Relaxed structures: HfTa2C3

The amount of P in HfTa2C3 was varied, by putting it in place of one C atom (site 2 of 3) in cells of 36 and 12 atoms. In each cell the atoms and the lattice relaxed.

P substituting for C (site 2 of 3) in HfTa2C3 (P-3m1), 5.56% P, relaxed in PBEsol (Quantum ESPRESSO):
{"group": "P31m", "cell": {"a": 5.537, "c": 15.728}, "sites": [["C", "1a", 0, 0, 0.7559], ["C", "2b", "1/3", "2/3", 0.2445], ["C", "2b", "1/3", "2/3", 0.7558], ["C", "3c", 0, 0.3293, 0.4226], ["C", "3c", 0, 0.3337, 0.9163], ["C", "3c", 0, 0.6657, 0.5835], ["C", "3c", 0, 0.6735, 0.0774], ["Hf", "3c", 0, 0.3329, 0.6692], ["Hf", "3c", 0, 0.6495, 0.3387], ["P", "1a", 0, 0, 0.2425], ["Ta", "1a", 0, 0, 0.0008], ["Ta", "1a", 0, 0, 0.5025], ["Ta", "2b", "1/3", "2/3", 0.5038], ["Ta", "2b", "1/3", "2/3", 0.9949], ["Ta", "3c", 0, 0.3645, 0.1568], ["Ta", "3c", 0, 0.669, 0.8356]]}
